Relaxed structures: WNiAl

Films of WNiAl were cut with (010) or (100) faces. Each has the bulk's composition, and bare surfaces. Indices refer to the conventional cell of the ordered crystal (Cmmm). On the tetragonal axes of the simpler crystal in which Al and W aren't told apart, (010) is of the type {001} and (100) is of the type {110}. The in-plane lattice was held at the bulk's, and all atoms relaxed.

WNiAl (Cmmm), relaxed in r2SCAN+rVV10:
{"group": "Cmmm", "cell": {"a": 4.045, "b": 9.807, "c": 4.052}, "sites": [["Al", "4j", 0, 0.3525, 0.5], ["Ni", "2b", 0, 0.5, 0], ["Ni", "2d", 0, 0, 0.5], ["W", "4i", 0, 0.1665, 0]]}

The (010) surface of WNiAl (Cmmm), 14.7 Å film, relaxed in r2SCAN:
18
Lattice="4.0598 0 0 0 4.0526 0 0 0 26.0976" pbc="T T F"
Al 2.03 0 6.553
W 0 2.026 6.645
Ni 0 0 7.968
Ni 2.03 2.026 8.114
Al 2.03 0 9.548
W 0 2.026 9.791
W 0 0 11.403
Al 2.03 2.026 11.603
Ni 2.03 0 13.049
Ni 0 2.026 13.049
Al 2.03 2.026 14.495
W 0 0 14.695
W 0 2.026 16.307
Al 2.03 0 16.549
Ni 2.03 2.026 17.983
Ni 0 0 18.13
Al 2.03 0 19.545
W 0 2.026 19.452

The (010) surface of WNiAl (Cmmm), 14.7 Å film, relaxed in PBEsol:
18
Lattice="4.0542 0 0 0 4.0306 0 0 0 26.0976" pbc="T T F"
Al 2.027 0 6.546
W 0 2.015 6.66
Ni 0 0 7.984
Ni 2.027 2.015 8.123
Al 2.027 0 9.559
W 0 2.015 9.789
W 0 0 11.408
Al 2.027 2.015 11.599
Ni 2.027 0 13.049
Ni 0 2.015 13.049
Al 2.027 2.015 14.499
W 0 0 14.689
W 0 2.015 16.309
Al 2.027 0 16.538
Ni 2.027 2.015 17.975
Ni 0 0 18.114
W 0 2.015 19.437
Al 2.027 0 19.551

The (010) surface of WNiAl (Cmmm), 14.7 Å film, relaxed in r2SCAN+rVV10:
18
Lattice="4.0521 0 0 0 4.0454 0 0 0 26.0976" pbc="T T F"
Al 2.026 0 6.568
W 0 2.023 6.66
Ni 0 0 7.989
Ni 2.026 2.023 8.138
Al 2.026 0 9.562
W 0 2.023 9.797
W 0 0 11.41
Al 2.026 2.023 11.606
Ni 2.026 0 13.049
Ni 0 2.023 13.049
Al 2.026 2.023 14.492
W 0 0 14.687
W 0 2.023 16.301
Al 2.026 0 16.535
Ni 2.026 2.023 17.96
Ni 0 0 18.109
W 0 2.023 19.438
Al 2.026 0 19.53

The (100) surface of WNiAl (Cmmm), 8.1 Å film, relaxed in r2SCAN:
24
Lattice="9.8389 0 0 0 4.0598 0 0 0 19.0459" pbc="T T F"
Al 1.453 2.03 6.418
Al 8.386 2.03 6.418
Ni 0 0 6.532
W 3.255 0 6.551
W 6.584 0 6.551
Ni 4.919 2.03 6.713
Ni 4.919 0 8.391
Ni 0 2.03 8.444
W 1.655 0 8.45
W 8.184 0 8.45
Al 3.465 2.03 8.576
Al 6.374 2.03 8.576
Al 1.455 2.03 10.47
Al 8.384 2.03 10.47
W 3.265 0 10.596
W 6.574 0 10.596
Ni 4.919 2.03 10.602
Ni 0 0 10.655
Ni 0 2.03 12.333
W 1.665 0 12.495
Ni 4.919 0 12.514
W 8.174 0 12.495
Al 3.466 2.03 12.628
Al 6.373 2.03 12.628

The (100) surface of WNiAl (Cmmm), 8.1 Å film, relaxed in PBEsol:
24
Lattice="9.8302 0 0 0 4.0542 0 0 0 19.0459" pbc="T T F"
Al 1.47 2.027 6.411
Al 8.361 2.027 6.411
Ni 0 0 6.54
W 3.282 0 6.582
W 6.548 0 6.582
Ni 4.915 2.027 6.749
W 1.654 0 8.438
Ni 4.915 0 8.448
W 8.176 0 8.438
Ni 0 2.027 8.419
Al 3.459 2.027 8.6
Al 6.371 2.027 8.6
Al 1.456 2.027 10.446
Al 8.374 2.027 10.446
Ni 0 0 10.597
W 3.261 0 10.608
W 6.569 0 10.608
Ni 4.915 2.027 10.627
Ni 0 2.027 12.297
W 1.633 0 12.463
Ni 4.915 0 12.506
W 8.197 0 12.463
Al 3.445 2.027 12.635
Al 6.385 2.027 12.635

The (100) surface of WNiAl (Cmmm), 8.1 Å film, relaxed in r2SCAN+rVV10:
24
Lattice="9.8071 0 0 0 4.0521 0 0 0 19.0459" pbc="T T F"
Al 1.451 2.026 6.414
Al 8.356 2.026 6.414
Ni 0 0 6.535
W 3.253 0 6.55
W 6.554 0 6.55
Ni 4.904 2.026 6.717
W 1.65 0 8.449
Ni 4.904 0 8.402
W 8.157 0 8.449
Ni 0 2.026 8.44
Al 3.453 2.026 8.58
Al 6.354 2.026 8.58
Al 1.45 2.026 10.465
Al 8.357 2.026 10.465
Ni 0 0 10.644
W 3.253 0 10.596
W 6.554 0 10.596
Ni 4.904 2.026 10.606
Ni 0 2.026 12.329
W 1.65 0 12.496
Ni 4.904 0 12.511
W 8.157 0 12.496
Al 3.452 2.026 12.632
Al 6.355 2.026 12.632
